MoGaO4 (I41/a)

This crystal was modelled from MoInO4 (C2/c) by replacing In by Ga.

Method
The geometry is from r2SCAN (VASP, 520 eV cutoff) under symmetry constraints. Values from PBEsol (VASP) and the machine-learned potential MACE-MPA-0 follow a separate relaxation.

Computing times, on virtual CPUs of a shared Intel Xeon server
Method | k-points | One run
r2SCAN (VASP) | 7×7×9 | 4.1 min on 16 CPUs
PBEsol (VASP) | 7×7×9 | 3 min on 12 CPUs
MACE-MPA-0 | n/a | under 1 s on 1 CPU
One run is the wall time to compute the 12-atom cell from scratch, at fixed geometry with those k-points, plus any analysis of its bands, orbitals and charges, which differs between methods.

Bulk MoGaO4 was computed with parallel spins. At its relaxed geometry under PBEsol, one antiparallel start ends about 20 meV per magnetic atom higher, and no other order was tried.

Structure
{"space_group": "I41/a (No. 88, origin choice 1)", "abc_angstrom": [4.858, 4.858, 9.883], "angles": [90, 90, 90], "sites": [["O", "16f", 0.2852, 0.1799, 0.0894], ["Mo", "4b", 0, 0, 0.5], ["Ga", "4a", 0, 0, 0]]}

Properties
Property | r2SCAN | PBEsol | MACE-MPA-0
Band gap (eV) | 0.83 | 0.21 | n/a
Formation energy (eV/atom) | −2.012 | −1.884 | n/a
Spin moment per atom (μB) | 0.17 | 0.17 | n/a
Volume per atom (Å³) | 9.72 | 9.63 | 10.27
Bulk modulus (GPa) | n/a | n/a | 206

In r2SCAN the valence edge is mainly Mo d and O p; the conduction edge is mainly Mo d. PBEsol+DMFT in the program w2dynamics has no result, as its self-consistent loop didn't settle.

Stability
At 0 K, MACE-MPA-0 finds no imaginary vibration in a supercell of 24 atoms.